Crystal record: CoZn (P63/mmc)

The starting structure is that of Co (P6_3/mmc), with half of the Co replaced by Zn in one ordered arrangement.

VASP relaxed the cell in PBE, with PBE PAW potentials (Co, Zn), a 450 eV cutoff, Gaussian smearing of 0.1 eV. A copy was also relaxed with the machine-learned potential PET-OMat-S.

Computing times, on virtual CPUs of a shared server
Method | k-points | One run
PBE (VASP) | 18×18×5 | 2.8 min on 1 CPU
PET-OMat-S | n/a | under 1 s on 1 CPU
One run is the wall time to compute the 4-atom cell from scratch, at fixed geometry with those k-points, plus any analysis of its bands, orbitals and charges, which differs between methods.

The density of states is a broadened average over interpolated bands, and can be 20% or more from the value at the Fermi level itself. The Fermi velocity is from interpolated bands, which at times puts it 10 to 20% too low. Bulk CoZn was computed with parallel spins. At its relaxed geometry under PBE, the lower of two antiparallel starts ends within 15 meV per magnetic atom, so the true order is left open.

data_CoZn
_symmetry_space_group_name_H-M 'P63/mmc'
_symmetry_Int_Tables_number 194
_cell_length_a 2.604
_cell_length_b 2.604
_cell_length_c 8.349
_cell_angle_alpha 90
_cell_angle_beta 90
_cell_angle_gamma 120
loop_
_atom_site_label
_atom_site_fract_x
_atom_site_fract_y
_atom_site_fract_z
Co1 0.3333 0.6667 0.25
Zn1 0 0 0

At 0 K, PET-OMat-S finds no imaginary vibration in a supercell of 64 atoms. In PBE it is unstable against its elements.

Formation energy (eV/atom): PBE gives 0.047, PET-OMat-S gives 0.039
Spin moment per atom (μB): PBE gives 0.67
Volume per atom (Å³): PBE gives 12.26, PET-OMat-S gives 12.25
Bulk modulus (GPa): PET-OMat-S gives 138
Density of states at E_F (states/eV per atom): PBE gives 1.07
Mean Fermi velocity (10⁵ m/s): PBE gives 2.5

It has no band gap in PBE, and the states at the Fermi level are mainly Co d. With 23×23×6 k-points in place of 18×18×5, PBE gives a mean Fermi velocity of 2.7 × 10⁵ m/s.